BaVBi2 (I4/mmm)

BaVBi2 was modelled from BaMnBi2 (I4/mmm) by replacing Mn by V.

The geometry is from PBE (VASP, 500 eV cutoff) under symmetry constraints. Single-point runs followed with r2SCAN (VASP). Values from the machine-learned potential SevenNet-l3i5 follow a separate relaxation.

Computing times, on virtual CPUs of a shared server
Method | k-points | One run
PBE (VASP) | 7×7×7 | 3.4 min on 16 CPUs
r2SCAN (VASP) | 7×7×7 | 30 min on 12 CPUs
SevenNet-l3i5 | n/a | under 1 s on 1 CPU
One run is the wall time to compute the 8-atom cell from scratch, at fixed geometry with those k-points, plus any analysis of its bands, orbitals and charges, which differs between methods.

The density of states is a broadened average over interpolated bands, and can be 20% or more from the value at the Fermi level itself. The spins were started antiparallel, and another order may lie lower.

The crystal is tetragonal (I4/mmm). Its primitive cell in fractional coordinates:
a, b, c = 4.507, 4.507, 13.231 Å; α, β, γ = 99.81°, 80.19°, 90°
V 0.75 0.75 0.5
V 0.25 0.25 0.5
Ba 0.8835 0.1165 0.2331
Ba 0.1165 0.8835 0.7669
Bi 0 0.5 0
Bi 0.5 0 0
Bi 0.6815 0.3185 0.637
Bi 0.3185 0.6815 0.363

Property | PBE | SevenNet-l3i5 | r2SCAN
Formation energy (eV/atom) | −0.253 | −0.353 | n/a
Volume per atom (Å³) | 32.61 | 33.22 | n/a
Bulk modulus (GPa) | n/a | 36 | n/a
Density of states at E_F (states/eV per atom) | 0.83 | n/a | 0.70

It has no band gap in PBE, and the states at the Fermi level are mainly V d and Bi p.

At 0 K, SevenNet-l3i5 finds a vibration that is very soft or unstable.